Relaxed structures: Zn3O2S

In Zn3O2S, every S atom was replaced by Se or Te. Each began in the structure of Zn3O2S, and the atoms and the lattice relaxed within its symmetry.

Zn3O2Se (Imm2), held on the lattice of Zn3O2S, relaxed in PBE (GPAW):
{"group": "Imm2", "cell": {"a": 3.473, "b": 10.419, "c": 4.822}, "sites": [["O", "4d", 0, 0.1743, 0.2509], ["Se", "2b", 0, 0.5, 0.2433], ["Zn", "2a", 0, 0, 0.0855], ["Zn", "4d", 0, 0.3085, 0.9597]]}
